Mn4Ga6Al7Ge4 (F-43m)

The starting structure is that of Cr4Al13Si4 (F-43m), with Cr replaced by Mn, Si replaced by Ge, and the Al on one of its sites replaced by Ga.

VASP relaxed the atoms and the lattice in PBE, with PBE PAW potentials (Al, Mn_pv, Ga_d, Ge_d), a 520 eV cutoff, Gaussian smearing of 0.1 eV and 4×4×4 k-points along the computed cell's own vectors. The spins are collinear and spin–orbit coupling is left out, so no moment has an orbital part. An atom's moment is the part within a sphere round it, so the atoms' moments needn't add up to the cell's. In a test, a search of spin orders like the one below ended with antiparallel spins for three in four known antiferromagnets, and with parallel ones for seven in eight ferromagnets.

Computing times, on virtual CPUs of a shared Intel Xeon server
Method | k-points | Work | Runs | Total CPU time
PBE (VASP) | 4×4×4 | 1 cell of 21 atoms, relaxed | 4 | 2.8 h
A total includes any relaxation, mostly from another method's geometry, and further runs for band edges, spin states, other properties or references, whose cells and meshes can differ.

The PBE formation energy is against the pure elements, each relaxed by the same method, and has no fitted corrections. In a test on known compounds, such values lay typically 0.05 eV per atom from measured enthalpies, and over 0.18 in one case of ten. It doesn't show whether the crystal is stable against other compounds.

Net spin moment of the 21-atom cell: PBE gives 1.42 μB
Formation energy: PBE gives −0.082 eV/atom
Volume: PBE gives 15.93 Å³ per atom

In PBE the state given has parallel spins, and no gap or one of under 0.1 eV. Its spins started with sizes of 4 μB on Mn. The crystal was first relaxed from a start with parallel spins, and two other patterns of signs were then tried at that geometry. The first state is the one given. The nearest other had antiparallel spins that cancel, and lay 9 meV per atom of Mn above it. So small a difference leaves the true order open. The relaxation kept the symmetry of the atoms and their starting spins. Any distortions of under 0.02 Å were then averaged out.

The crystal is cubic (F-43m). Its 21-atom cell in fractional coordinates:
a, b, c = 7.792, 7.792, 7.792 Å; α, β, γ = 60°, 60°, 60°
Al 0 0 0
Al 0.5648 0.9352 0.5648
Al 0.9352 0.5648 0.5648
Al 0.5648 0.9352 0.9352
Al 0.9352 0.5648 0.9352
Al 0.5648 0.5648 0.9352
Al 0.9352 0.9352 0.5648
Mn 0.3466 0.3466 0.3466
Mn 0.9602 0.3466 0.3466
Mn 0.3466 0.9602 0.3466
Mn 0.3466 0.3466 0.9602
Ga 0.311 0.6891 0.311
Ga 0.6891 0.311 0.311
Ga 0.311 0.6891 0.6891
Ga 0.6891 0.311 0.6891
Ga 0.311 0.311 0.6891
Ga 0.6891 0.6891 0.311
Ge 0.1279 0.1279 0.1279
Ge 0.6162 0.1279 0.1279
Ge 0.1279 0.6162 0.1279
Ge 0.1279 0.1279 0.6162

Spin moments in μB, in the same order of atoms:
PBE: −0.01 −0.01 −0.01 −0.01 −0.01 −0.01 −0.01 0.45 0.45 0.45 0.45 −0.02 −0.02 −0.02 −0.02 −0.02 −0.02 −0.01 −0.01 −0.01 −0.01